Trigonal Hf8Al2C3N3 from first principles

The starting structure is that of Ti4AlN3 (P6_3/mmc), with Ti replaced by Hf and half of the N replaced by C in one ordered arrangement.

We optimised the atoms and lattice with plane-wave PBE in GPAW, keeping the symmetry. For comparison we relaxed it with the machine-learned potential MACE-MPA-0.

Computing times, on virtual CPUs of a shared server
Method | k-points | One run
PBE (GPAW) | 12×12×2 | 4.4 min on 8 CPUs
r2SCAN (VASP) | 12×12×2 | not given
MACE-MPA-0 | n/a | under 1 s on 1 CPU
One run is the wall time to compute the 16-atom cell from scratch, at fixed geometry with those k-points, plus any analysis of its bands, orbitals and charges, which differs between methods.

The density of states is a broadened average over interpolated bands, and can be 20% or more from the value at the Fermi level itself. The formation energy's elemental references include diamond-cubic C.

{"space_group": "P-3m1 (No. 164)", "abc_angstrom": [3.252, 3.252, 24.906], "angles": [90, 90, 120], "sites": [["C", "2d", 0.6667, 0.3333, 0.1074], ["C", "1b", 0, 0, 0.5], ["N", "2d", 0.6667, 0.3333, 0.3931], ["N", "1a", 0, 0, 0], ["Al", "2d", 0.3333, 0.6667, 0.2512], ["Hf", "2d", 0.3333, 0.6667, 0.4467], ["Hf", "2c", 0, 0, 0.3424], ["Hf", "2c", 0, 0, 0.1579], ["Hf", "2d", 0.3333, 0.6667, 0.0543]]}

Method | Formation energy (eV/atom) | Volume per atom (Å³) | Bulk modulus (GPa) | Density of states within 0.4 eV of E_F (states/eV per atom)
PBE | −1.138 | 14.25 | n/a | 0.34
MACE-MPA-0 | −1.184 | 14.02 | 189 | n/a

It has no band gap in PBE, and the states at the Fermi level are mainly Hf d.

At 0 K, MACE-MPA-0 finds no imaginary vibration in a supercell of 64 atoms.